Relaxed structures: Rh3Co4Ni

Shear strain was applied to Rh3Co4Ni between [100] and [010]. The strain is the decrease of the right angle between them, in hundredths of a radian. Indices refer to the conventional cell of the ordered crystal (Pm). Only the atoms relaxed in the strained cells.

Rh3Co4Ni (Pm), +2.25% shear strain between [100] and [010], spin-polarized, relaxed in PBEsol (VASP):
8
Lattice="5.1277 0.0577 0 -0.029 -2.5818 0 0.0097 0.0001 -7.0947" pbc="T T T"
Ni 1.293 -1.281 -5.286
Rh 3.815 -1.243 -5.251
Co 2.446 -2.548 -3.541
Co 0.101 -0.003 -3.537
Co 1.293 -1.283 -1.816
Rh 3.808 -1.243 -1.841
Co 2.497 -2.545 -0.007
Rh 0.042 -0.008 -0.005

Rh3Co4Ni (Pm), +4.5% shear strain between [100] and [010], spin-polarized, relaxed in PBEsol (VASP):
8
Lattice="5.1277 0.1154 0 -0.0581 -2.5818 0 0.0097 0.0002 -7.0947" pbc="T T T"
Ni 1.278 -1.271 -5.286
Rh 3.801 -1.196 -5.252
Co 2.417 -2.514 -3.541
Co 0.101 -0.007 -3.537
Co 1.279 -1.274 -1.816
Rh 3.794 -1.195 -1.841
Co 2.469 -2.509 -0.007
Rh 0.041 -0.015 -0.005

Rh3Co4Ni (Pm), +6.75% shear strain between [100] and [010], spin-polarized, relaxed in PBEsol (VASP):
8
Lattice="5.1277 0.1731 0 -0.0871 -2.5818 0 0.0097 0.0003 -7.0947" pbc="T T T"
Ni 1.264 -1.262 -5.285
Rh 3.786 -1.148 -5.252
Co 2.388 -2.479 -3.54
Co 0.1 -0.011 -3.537
Co 1.264 -1.266 -1.816
Rh 3.78 -1.146 -1.841
Co 2.44 -2.471 -0.008
Rh 0.041 -0.024 -0.005
